Relaxed structures: Mg3ZnTe4

In Mg3ZnTe4, one Mg atom in 12 was replaced by Al, Ag or Hg. All runs used one cell of 32 atoms, in which the atoms and the lattice relaxed.

Al substituting for Mg in Mg3ZnTe4 (P-43m), 1 in 12, spin-polarized, relaxed in PBE (VASP):
{"group": "I-42m", "cell": {"a": 12.887, "c": 12.822}, "sites": [["Al", "2b", 0, 0, 0.5], ["Mg", "2a", 0, 0, 0], ["Mg", "4c", 0, 0.5, 0], ["Mg", "16j", 0.0014, 0.2493, 0.749], ["Te", "8i", 0.1257, 0.1257, 0.3836], ["Te", "8i", 0.1283, 0.1283, 0.8781], ["Te", "16j", 0.1275, 0.3708, 0.1227], ["Zn", "8i", 0.2486, 0.2486, 0.0022]]}

Ag substituting for Mg in Mg3ZnTe4 (P-43m), 1 in 12, spin-polarized, relaxed in PBE (VASP):
{"group": "I-42m", "cell": {"a": 12.921, "c": 12.677}, "sites": [["Ag", "2b", 0, 0, 0.5], ["Mg", "2a", 0, 0, 0], ["Mg", "4c", 0, 0.5, 0], ["Mg", "16j", 0, 0.249, 0.7463], ["Te", "8i", 0.127, 0.127, 0.8761], ["Te", "8i", 0.1298, 0.1298, 0.3833], ["Te", "16j", 0.1276, 0.3697, 0.1216], ["Zn", "8i", 0.2479, 0.2479, 0.9984]]}

Hg substituting for Mg in Mg3ZnTe4 (P-43m), 1 in 12, relaxed in PBE (VASP):
{"group": "I-42m", "cell": {"a": 12.877, "c": 12.863}, "sites": [["Hg", "2b", 0, 0, 0.5], ["Mg", "2a", 0, 0, 0], ["Mg", "4c", 0, 0.5, 0], ["Mg", "16j", 0.0007, 0.2506, 0.7502], ["Te", "8i", 0.1282, 0.1282, 0.8784], ["Te", "8i", 0.1313, 0.1313, 0.3763], ["Te", "16j", 0.1284, 0.3713, 0.1212], ["Zn", "8i", 0.2493, 0.2493, 0.0002]]}
